Relaxed structures: PbN3Cl

In PbN3Cl, every Pb atom was replaced by Si, Ge or Sn. Each began in the structure of PbN3Cl, and the atoms and the lattice relaxed within its symmetry.

PbN3Cl (P21/m), relaxed in PBEsol:
{"group": "P2_1/m", "cell": {"a": 5.38, "b": 4.18, "c": 7.549, "beta": 100.76}, "sites": [["Cl", "2e", 0.2616, 0.25, 0.5482], ["N", "2e", 0.1269, 0.75, 0.8777], ["N", "2e", 0.3431, 0.75, 0.8629], ["N", "2e", 0.443, 0.25, 0.1477], ["Pb", "2e", 0.1715, 0.75, 0.265]]}

SiN3Cl (P21/m), relaxed in r2SCAN:
{"group": "P2_1/m", "cell": {"a": 5.718, "b": 3.202, "c": 10.732, "beta": 99.64}, "sites": [["Cl", "2e", 0.2876, 0.25, 0.5942], ["N", "2e", 0.1656, 0.75, 0.8121], ["N", "2e", 0.3829, 0.75, 0.8495], ["N", "2e", 0.4187, 0.25, 0.1167], ["Si", "2e", 0.0236, 0.25, 0.7096]]}

GeN3Cl (P21/m), relaxed in r2SCAN (doubtful: it relaxed to a cell whose proportions differ from the given one's by over 8%):
{"group": "P2_1/m", "cell": {"a": 5.914, "b": 3.547, "c": 8.731, "beta": 96.29}, "sites": [["Cl", "2e", 0.2586, 0.25, 0.5534], ["Ge", "2e", 0.0159, 0.75, 0.2826], ["N", "2e", 0.1491, 0.75, 0.8333], ["N", "2e", 0.3574, 0.75, 0.8458], ["N", "2e", 0.4494, 0.25, 0.1419]]}

SnN3Cl (P21/m), unstable to distortion according to a learned potential, relaxed in r2SCAN:
{"group": "P2_1/m", "cell": {"a": 5.583, "b": 4.09, "c": 7.73, "beta": 98.32}, "sites": [["Cl", "2e", 0.2552, 0.25, 0.5449], ["N", "2e", 0.1296, 0.75, 0.8588], ["N", "2e", 0.3455, 0.75, 0.8583], ["N", "2e", 0.4487, 0.25, 0.1396], ["Sn", "2e", 0.0955, 0.75, 0.2636]]}

GeN3Cl (P21/m), held on the lattice of PbN3Cl, relaxed in PBEsol:
{"group": "P2_1/m", "cell": {"a": 5.38, "b": 4.18, "c": 7.549, "beta": 100.76}, "sites": [["Cl", "2e", 0.262, 0.25, 0.5447], ["Ge", "2e", 0.0406, 0.75, 0.2707], ["N", "2e", 0.1355, 0.75, 0.8348], ["N", "2e", 0.3644, 0.75, 0.8522], ["N", "2e", 0.4184, 0.25, 0.1315]]}

GeN3Cl (P21/m), held on the lattice of PbN3Cl, relaxed in r2SCAN:
{"group": "P2_1/m", "cell": {"a": 5.416, "b": 4.247, "c": 7.6, "beta": 100.83}, "sites": [["Cl", "2e", 0.2675, 0.25, 0.5587], ["Ge", "2e", 0.0246, 0.75, 0.2601], ["N", "2e", 0.1402, 0.75, 0.8416], ["N", "2e", 0.3672, 0.75, 0.8589], ["N", "2e", 0.4186, 0.25, 0.1252]]}
